Relaxed structures: GeSiC2

Hydrostatic pressure was applied to GeSiC2. The atoms and the lattice relaxed at each pressure.

GeSiC2 (P-6m2), unstable to distortion according to a learned potential, relaxed in PBE+D3(BJ) (GPAW):
{"group": "P-6m2", "cell": {"a": 3.175, "c": 6.835}, "sites": [["C", "1c", "1/3", "2/3", 0], ["C", "1f", "2/3", "1/3", 0.5], ["Ge", "1a", 0, 0, 0], ["Si", "1b", 0, 0, 0.5]]}

GeSiC2 (P-6m2), at 2 GPa, relaxed in PBE+D3(BJ) (GPAW):
{"group": "P-6m2", "cell": {"a": 3.165, "c": 6.54}, "sites": [["C", "1c", "1/3", "2/3", 0], ["C", "1f", "2/3", "1/3", 0.5], ["Ge", "1a", 0, 0, 0], ["Si", "1b", 0, 0, 0.5]]}

GeSiC2 (P-6m2), at 4 GPa, relaxed in PBE+D3(BJ) (GPAW):
{"group": "P-6m2", "cell": {"a": 3.157, "c": 6.343}, "sites": [["C", "1c", "1/3", "2/3", 0], ["C", "1f", "2/3", "1/3", 0.5], ["Ge", "1a", 0, 0, 0], ["Si", "1b", 0, 0, 0.5]]}

GeSiC2 (P-6m2), at 8 GPa, relaxed in PBE+D3(BJ) (GPAW) (doubtful):
{"group": "P-6m2", "cell": {"a": 3.145, "c": 6.022}, "sites": [["C", "1c", "1/3", "2/3", 0], ["C", "1f", "2/3", "1/3", 0.5], ["Ge", "1a", 0, 0, 0], ["Si", "1b", 0, 0, 0.5]]}
